Crystal record: Mg2CdZn3O6 (Pm)

Mg2CdZn3O6 was modelled from MgZnO2 (Pm; itself made from MgO by substitution) by replacing 33.3% of the Mg by Cd in an ordered pattern.

VASP relaxed the cell in PBE, with PBE PAW potentials (O, Mg, Zn, Cd), a 520 eV cutoff, Gaussian smearing of 0.1 eV. A copy was also relaxed with the machine-learned potential MACE-MPA-0.

Computing times, on virtual CPUs of a shared server
Method | k-points | One run
PBE (VASP) | 6×11×5 | 3.1 min on 4 CPUs
MACE-MPA-0 | n/a | under 1 s on 1 CPU
One run is the wall time to compute the 12-atom cell from scratch, at fixed geometry with those k-points, plus any analysis of its bands, orbitals and charges, which differs between methods.

data_Mg2CdZn3O6
_symmetry_space_group_name_H-M 'Pm'
_symmetry_Int_Tables_number 6
_cell_length_a 5.383
_cell_length_b 3.098
_cell_length_c 7.629
_cell_angle_alpha 90
_cell_angle_beta 90.11
_cell_angle_gamma 90
loop_
_atom_site_label
_atom_site_fract_x
_atom_site_fract_y
_atom_site_fract_z
O1 0.6486 0 0.1702
O2 0.1735 0.5 0.1887
O3 0.9993 0 0.5072
O4 0.8236 0.5 0.8104
O5 0.5019 0.5 0.5054
O6 0.3459 0 0.8195
Cd1 0.0016 0 0.9997
Mg1 0.1684 0.5 0.6602
Mg2 0.6667 0 0.6616
Zn1 0.5034 0.5 0.9955
Zn2 0.3357 0 0.3399
Zn3 0.8316 0.5 0.3416

Band gap (eV): PBE gives 1.22
Formation energy (eV/atom): PBE gives −1.689, MACE-MPA-0 gives −1.818
Volume per atom (Å³): PBE gives 10.60, MACE-MPA-0 gives 10.58
Bulk modulus (GPa): MACE-MPA-0 gives 149
Harmonic-mean electron mass (m_e): PBE gives 0.204

In PBE the gap is nearly direct; the valence edge is mainly O p; the conduction edge is mainly Zn s and O s.

At 0 K, MACE-MPA-0 finds no imaginary vibration in a supercell of 48 atoms. Its PBE energy of mixing from MgZnO2 and CdZnO2 in the Pm structure is +23 meV/atom.